Relaxed structures: Sr2TiAlO6

In Sr2TiAlO6, every Ti atom was replaced by Sc, Zr or Hf. Each began in the structure of Sr2TiAlO6, and the atoms and the lattice relaxed within its symmetry.

Sr2TiAlO6 (Fm-3m), relaxed in LDA (ABINIT):
{"group": "Fm-3m", "cell": {"a": 7.59}, "sites": [["Al", "4a", 0, 0, 0], ["O", "24e", 0, 0, 0.2463], ["Sr", "8c", 0.25, 0.25, 0.25], ["Ti", "4b", 0, 0, 0.5]]}

Sr2TiAlO6 (Fm-3m), relaxed in TM (VASP):
{"group": "Fm-3m", "cell": {"a": 7.718}, "sites": [["Al", "4a", 0, 0, 0], ["O", "24e", 0, 0, 0.2459], ["Sr", "8c", 0.25, 0.25, 0.25], ["Ti", "4b", 0, 0, 0.5]]}

Sr2ScAlO6 (Fm-3m), relaxed in PBEsol (VASP):
{"group": "Fm-3m", "cell": {"a": 7.864}, "sites": [["Al", "4a", 0, 0, 0], ["O", "24e", 0, 0, 0.2385], ["Sc", "4b", 0, 0, 0.5], ["Sr", "8c", 0.25, 0.25, 0.25]]}

Sr2ScAlO6 (Fm-3m), relaxed in LDA (ABINIT):
{"group": "Fm-3m", "cell": {"a": 7.756}, "sites": [["Al", "4a", 0, 0, 0], ["O", "24e", 0, 0, 0.2384], ["Sc", "4b", 0, 0, 0.5], ["Sr", "8c", 0.25, 0.25, 0.25]]}

Sr2ScAlO6 (Fm-3m), relaxed in TM (VASP):
{"group": "Fm-3m", "cell": {"a": 7.897}, "sites": [["Al", "4a", 0, 0, 0], ["O", "24e", 0, 0, 0.2375], ["Sc", "4b", 0, 0, 0.5], ["Sr", "8c", 0.25, 0.25, 0.25]]}

Sr2ZrAlO6 (Fm-3m), relaxed in LDA (ABINIT):
{"group": "Fm-3m", "cell": {"a": 7.82}, "sites": [["Al", "4a", 0, 0, 0], ["O", "24e", 0, 0, 0.2384], ["Sr", "8c", 0.25, 0.25, 0.25], ["Zr", "4b", 0, 0, 0.5]]}

Sr2ZrAlO6 (Fm-3m), relaxed in TM (VASP):
{"group": "Fm-3m", "cell": {"a": 7.937}, "sites": [["Al", "4a", 0, 0, 0], ["O", "24e", 0, 0, 0.2384], ["Sr", "8c", 0.25, 0.25, 0.25], ["Zr", "4b", 0, 0, 0.5]]}

Sr2HfAlO6 (Fm-3m), relaxed in LDA (ABINIT):
{"group": "Fm-3m", "cell": {"a": 7.777}, "sites": [["Al", "4a", 0, 0, 0], ["Hf", "4b", 0, 0, 0.5], ["O", "24e", 0, 0, 0.2399], ["Sr", "8c", 0.25, 0.25, 0.25]]}

Sr2HfAlO6 (Fm-3m), relaxed in TM (VASP):
{"group": "Fm-3m", "cell": {"a": 7.898}, "sites": [["Al", "4a", 0, 0, 0], ["Hf", "4b", 0, 0, 0.5], ["O", "24e", 0, 0, 0.2398], ["Sr", "8c", 0.25, 0.25, 0.25]]}

Sr2ScAlO6 (Fm-3m), held on the lattice of Sr2TiAlO6, relaxed in r2SCAN (VASP):
{"group": "Fm-3m", "cell": {"a": 7.71}, "sites": [["Al", "4a", 0, 0, 0], ["O", "24e", 0, 0, 0.2377], ["Sc", "4b", 0, 0, 0.5], ["Sr", "8c", 0.25, 0.25, 0.25]]}

Sr2ScAlO6 (Fm-3m), held on the lattice of Sr2TiAlO6, relaxed in PBEsol (VASP):
{"group": "Fm-3m", "cell": {"a": 7.686}, "sites": [["Al", "4a", 0, 0, 0], ["O", "24e", 0, 0, 0.2384], ["Sc", "4b", 0, 0, 0.5], ["Sr", "8c", 0.25, 0.25, 0.25]]}

Sr2ScAlO6 (Fm-3m), held on the lattice of Sr2TiAlO6, relaxed in LDA (ABINIT):
{"group": "Fm-3m", "cell": {"a": 7.591}, "sites": [["Al", "4a", 0, 0, 0], ["O", "24e", 0, 0, 0.2383], ["Sc", "4b", 0, 0, 0.5], ["Sr", "8c", 0.25, 0.25, 0.25]]}

Sr2ScAlO6 (Fm-3m), held on the lattice of Sr2TiAlO6, relaxed in TM (VASP):
{"group": "Fm-3m", "cell": {"a": 7.718}, "sites": [["Al", "4a", 0, 0, 0], ["O", "24e", 0, 0, 0.2376], ["Sc", "4b", 0, 0, 0.5], ["Sr", "8c", 0.25, 0.25, 0.25]]}
